Relaxed structures: Bi2FeAlO6

In Bi2FeAlO6, every Fe atom was replaced by Ti, Co or Ru. Each began in the structure of Bi2FeAlO6, and the atoms and the lattice relaxed within its symmetry.

Bi2TiAlO6 (R3), relaxed in r2SCAN (VASP):
{"group": "R3", "cell": {"a": 5.547, "c": 13.32}, "sites": [["Al", "3a", 0, 0, 0.7842], ["Bi", "3a", 0, 0, 0.0202], ["Bi", "3a", 0, 0, 0.502], ["O", "9b", 0.0038, 0.4494, 0.0466], ["O", "9b", 0.0235, 0.5631, 0.5437], ["Ti", "3a", 0, 0, 0.2688]]}

Bi2CoAlO6 (R3), relaxed in r2SCAN (VASP):
{"group": "R3", "cell": {"a": 5.38, "c": 13.212}, "sites": [["Al", "3a", 0, 0, 0.7812], ["Bi", "3a", 0, 0, 0.0103], ["Bi", "3a", 0, 0, 0.5119], ["Co", "3a", 0, 0, 0.2854], ["O", "9b", 0.0099, 0.4547, 0.043], ["O", "9b", 0.0142, 0.5585, 0.5428]]}
